Orthorhombic Pb4Sn2S4TeSe from first principles

This crystal was modelled from Pb2SnS2Te (I4mm; itself made from PbS by substitution) by replacing 50% of the Te by Se in an ordered pattern.

Structure relaxed by PBE in our DFT code. Also run on that structure: the hybrid PBEsol0 (VASP). Relaxed separately: the machine-learned potential PET-OMat-S.

Computing times, on virtual CPUs of a shared Intel Xeon (Granite Rapids) server
Method | k-points | One run
PBE (our DFT code) | 4×4×4 | 3.2 min on 1 CPU
mBJ (VASP) | 4×4×4 | not given
PBEsol0 (VASP) | 2×2×2 | not given
PET-OMat-S | n/a | under 1 s on 1 CPU
One run is the wall time to compute the 12-atom cell from scratch, at fixed geometry with those k-points, plus any analysis of its bands, orbitals and charges, which differs between methods.

A machine-learned potential finds that this structure, once disturbed, distorts and gains at least 12 meV per atom. The PBEsol0 k-mesh misses a band edge, which was reached by a step of 0.11 eV along the PBE bands. Spin-orbit coupling is left out of the properties listed below, though the crystal holds Pb and Te. The formation energy's elemental references include the S8 molecule. In PBE, the conduction edge lies off the points of symmetry and was only roughly located, which at times puts the electron mass 10% or more off.

The crystal is orthorhombic (Amm2). Its primitive cell in POSCAR format:
Pb4Sn2S4TeSe
1.0
-4.2695 4.2695 0
-4.2731 -4.2731 0
-2.1366 -2.1366 9.7374
S Sn Se Te Pb
4 2 1 1 4
Direct
0.5 0.6688 0.6624
0 0.1738 0.6525
0 0.8118 0.3763
0.5 0.3126 0.3747
0 0.6776 0.6448
0.5 0.1787 0.6427
0 0.4899 0.0203
0.5 0.9811 0.0378
0 0.0273 0.9453
0.5 0.5231 0.9538
0.5 0.8207 0.3585
0 0.3346 0.3309

At 0 K, PET-OMat-S finds it unstable, with imaginary vibration at the zone centre (down to 97i cm⁻¹).

Band gap (eV): PBE gives 0.83, PBEsol0 gives 1.88
Formation energy (eV/atom): PBE gives −0.449, PET-OMat-S gives −0.451
Volume per atom (Å³): PBE gives 29.61, PET-OMat-S gives 29.42
Harmonic-mean electron mass (m_e): PBE gives 0.563

In PBE the gap is direct in this ordered cell; the valence edge is mainly S p and Sn s; the conduction edge is mainly Pb p. LDA in the program VASP disagrees on the harmonic-mean electron mass, giving 0.412 m_e.